Computed properties of BaIn2O4 (P21/m)

The starting structure is a calculated one from the Open Quantum Materials Database.

How was it computed?
Structure relaxed by r2SCAN in the program VASP. Also run on that structure: the hybrid HSE06 (VASP). Relaxed separately: PBEsol (VASP) and the machine-learned potential SevenNet-0.

Computing times, on virtual CPUs of a shared Intel Xeon server
Method | k-points | One run
r2SCAN (VASP) | 4×6×3 | 5.5 min on 2 CPUs
PBEsol (VASP) | 4×6×3 | 3.4 min on 2 CPUs
revTPSS (VASP) | 4×6×3 | 7.1 min on 2 CPUs
MS-B86bl (VASP) | 4×6×3 | 7.2 min on 2 CPUs
TPSSh (VASP) | 2×3×2 | 2.8 min on 12 CPUs
HSE06 (VASP) | 2×3×2 | 4.1 min on 12 CPUs
HSE06+BSE (VASP) | 4×6×3 | 28 min on 16 CPUs
SevenNet-0 | n/a | under 1 s on 1 CPU
One run is the wall time to compute the 14-atom cell from scratch, at fixed geometry with those k-points, plus any analysis of its bands, orbitals and charges, which differs between methods. The time of a method with +BSE in its name includes its semilocal bands and screening, but not the run whose gap it borrows.

Where are the atoms?
{"space_group": "P21/m (No. 11)", "abc_angstrom": [6.389, 4.358, 8.094], "angles": [90, 101.2, 90], "sites": [["O", "2e", 0.0395, 0.75, 0.694], ["O", "2e", 0.1454, 0.75, 0.0706], ["O", "2e", 0.4408, 0.25, 0.3111], ["O", "2e", 0.6377, 0.75, 0.0697], ["In", "2e", 0.6544, 0.25, 0.1319], ["In", "2e", 0.1559, 0.25, 0.1119], ["Ba", "2e", 0.2316, 0.75, 0.4269]]}

Ba has 7 O at 2.67 to 2.84 Å; In has 6 O at 2.16 to 2.27 Å.

What does the calculation predict?
Band gap (eV): r2SCAN gives 2.77, HSE06 gives 3.69, PBEsol gives 2.20
Formation energy (eV/atom): r2SCAN gives −2.204, PBEsol gives −2.019, SevenNet-0 gives −1.939
Volume per atom (Å³): r2SCAN gives 15.79, PBEsol gives 15.59, SevenNet-0 gives 16.37
Bulk modulus (GPa): SevenNet-0 gives 97
Harmonic-mean electron mass (m_e): r2SCAN gives 0.336, PBEsol gives 0.324
Harmonic-mean hole mass (m_e): r2SCAN gives 1.47, PBEsol gives 1.41

In r2SCAN the gap is indirect; the valence edge is mainly O p. Excitons were added by the Bethe-Salpeter equation (HSE06+BSE, in VASP), on r2SCAN bands moved rigidly to the gap of HSE06. The equation's k-mesh and limited bands can put its refractive index 5% off, or 10% near the absorption edge. HSE06's gap is often 1 to 3 eV too narrow in a wide-gap crystal, and about 1 eV in a thin film, which puts the excitons too low by as much, and an index up to 15% too high. In HSE06+BSE, the mean refractive index at 589 nm is 2.09.

What is known of its stability?
At 0 K, SevenNet-0 finds no imaginary vibration in a supercell of 56 atoms.